Relaxed structures: Zr5CuPb3

Biaxial strain was applied to Zr5CuPb3 in the (0001) plane. Positive strain is tensile. Indices refer to the conventional cell of the ordered crystal (P63/mcm). The atoms and the rest of the lattice relaxed, so that the only stress is the imposed one.

Zr5CuPb3 (P63/mcm), -1% biaxial strain in the (0001) plane, relaxed in PBE:
{"group": "P6_3/mcm", "cell": {"a": 8.696, "c": 5.989}, "sites": [["Cu", "2b", 0, 0, 0], ["Pb", "6g", 0, 0.3872, 0.75], ["Zr", "4d", "1/3", "2/3", 0], ["Zr", "6g", 0, 0.2586, 0.25]]}

Zr5CuPb3 (P63/mcm), -0.5% biaxial strain in the (0001) plane, relaxed in PBE:
{"group": "P6_3/mcm", "cell": {"a": 8.74, "c": 5.972}, "sites": [["Cu", "2b", 0, 0, 0], ["Pb", "6g", 0, 0.387, 0.75], ["Zr", "4d", "1/3", "2/3", 0], ["Zr", "6g", 0, 0.2584, 0.25]]}

Zr5CuPb3 (P63/mcm), +0.5% biaxial strain in the (0001) plane, relaxed in PBE:
{"group": "P6_3/mcm", "cell": {"a": 8.828, "c": 5.939}, "sites": [["Cu", "2b", 0, 0, 0], ["Pb", "6g", 0, 0.3867, 0.75], ["Zr", "4d", "1/3", "2/3", 0], ["Zr", "6g", 0, 0.2578, 0.25]]}

Zr5CuPb3 (P63/mcm), +1% biaxial strain in the (0001) plane, relaxed in PBE:
{"group": "P6_3/mcm", "cell": {"a": 8.872, "c": 5.924}, "sites": [["Cu", "2b", 0, 0, 0], ["Pb", "6g", 0, 0.3866, 0.75], ["Zr", "4d", "1/3", "2/3", 0], ["Zr", "6g", 0, 0.2575, 0.25]]}

Zr5CuPb3 (P63/mcm), +1% biaxial strain in the (0001) plane, other dimensions held, relaxed in PBE:
{"group": "P6_3/mcm", "cell": {"a": 8.872, "c": 5.956}, "sites": [["Cu", "2b", 0, 0, 0], ["Pb", "6g", 0, 0.3868, 0.75], ["Zr", "4d", "1/3", "2/3", 0], ["Zr", "6g", 0, 0.2573, 0.25]]}
